Computed properties of RbCdGaBr6 (P312)

RbCdGaBr6 was derived from RbCdInBr6 (P312) by replacing In by Ga.

How was it computed?
Our DFT code relaxed the cell in r2SCAN, with our DFT code's soft PAW datasets, plane waves to 500 eV, Gaussian smearing of 0.02 eV. That geometry also served for the hybrid HSE06 (our DFT code). A copy was also relaxed with PBEsol (our DFT code).

Computing times, on virtual CPUs of a shared AMD EPYC server
Method | k-points | One run
r2SCAN (our DFT code) | 4×4×3 | 39 s on 1 CPU
PBEsol (our DFT code) | 4×4×3 | 24 s on 1 CPU
r2SCAN-L (VASP) | 4×4×3 | not given
HSE06 (our DFT code) | 2×2×2 | 36 s on 1 CPU
DD-RSH-CAM (our DFT code) | 2×2×2 | 51 s on 1 CPU
One run is the wall time to compute the 9-atom cell from scratch, at fixed geometry with those k-points, plus any analysis of its bands, orbitals and charges, which differs between methods. One run of DD-RSH-CAM (our DFT code) leaves out the run for its permittivity.

The formation energy's elemental references include the Br2 molecule.

What does the calculation predict?
Property | r2SCAN | HSE06 | PBEsol
Band gap (eV) | 2.97 | 3.64 | 2.47
Formation energy (eV/atom) | −1.303 | n/a | −1.154
Volume per atom (Å³) | 35.30 | n/a | 34.46
Mean static permittivity | 7.5 | n/a | 8.0
Bulk modulus (GPa) | n/a | n/a | 15
Harmonic-mean electron mass (m_e) | 0.681 | n/a | 0.550

In r2SCAN the gap is nearly direct; the valence edge is mainly Br p; the conduction edge is mainly Ga s and Br p. The hybrid DD-RSH-CAM in our DFT code disagrees on the band gap, giving 5.31 eV.

What is known of its stability?
At 0 K, r2SCAN finds no imaginary vibration at the zone centre.

Where are the atoms?
The crystal is trigonal (P312). Its primitive cell in fractional coordinates:
a, b, c = 6.911, 6.911, 7.681 Å; α, β, γ = 90°, 90°, 120°
Br 0.3773 0.0242 0.6953
Br 0.9758 0.3531 0.6953
Br 0.6469 0.6227 0.6953
Br 0.9758 0.6227 0.3047
Br 0.6469 0.0242 0.3047
Br 0.3773 0.3531 0.3047
Rb 0 0 0
Cd 0.3333 0.6667 0.5
Ga 0.6667 0.3333 0.5

Rb has 6 Br at 3.44 Å; Cd has 6 Br at 2.77 Å; Ga has 6 Br at 2.56 Å.